PbWO5 (Pc)

PbWO5 was modelled from SnWO5 (Pc; itself made from V2O5 by substitution) by replacing Sn by Pb.

The geometry is from PBE (VASP, 520 eV cutoff) under symmetry constraints. Single-point runs followed with the hybrid HSE06@PBE (GPAW). Values from the machine-learned potential PET-MAD-S 1.6 follow a separate relaxation.

Computing times, on virtual CPUs of a shared server
Method | k-points | One run
PBE (VASP) | 8×8×3 | not given
HSE06@PBE (GPAW) | 5×5×1 | 4 min on 6 CPUs
PET-MAD-S 1.6 | n/a | under 1 s on 1 CPU
One run is the wall time to compute the 14-atom cell from scratch, at fixed geometry with those k-points, plus any analysis of its bands, orbitals and charges, which differs between methods.

The HSE06@PBE k-mesh misses a band edge, which was reached by a step of 0.10 eV along the PBE bands. Spin-orbit coupling is left out of the properties listed below, though the crystal holds Pb and W.

Property | Method and value
Band gap (eV) | PBE gives 0.26, HSE06@PBE gives 1.33
Formation energy (eV/atom) | PBE gives −1.501
Volume per atom (Å³) | PBE gives 14.47, PET-MAD-S 1.6 gives 13.75
Bulk modulus (GPa) | PET-MAD-S 1.6 gives 124

At 0 K, PET-MAD-S 1.6 finds it unstable, with imaginary vibration in a supercell of 56 atoms (down to 69i cm⁻¹).

The crystal is monoclinic (Pc). Its primitive cell in extended XYZ format, in Å:
14
Lattice="3.7656 0 0.4619 0 3.9073 0 -2.2374 0 13.4903" pbc="T T T"
O 0.887 0.038 0.146
O -0.231 3.869 6.891
O 0.696 2.028 2.03
O 1.655 1.943 5.864
O 0.537 1.964 12.609
O -0.423 1.879 8.775
O 2.562 0.053 2.377
O 0.439 0.009 3.977
O -0.68 3.898 10.722
O 1.444 3.854 9.122
Pb 2.267 3.896 5.432
Pb 1.148 0.012 12.177
W 0.752 0.243 1.957
W -0.367 3.664 8.702

Pb has 5 O at 2.09 to 2.34 Å; W has 6 O at 1.79 to 2.12 Å.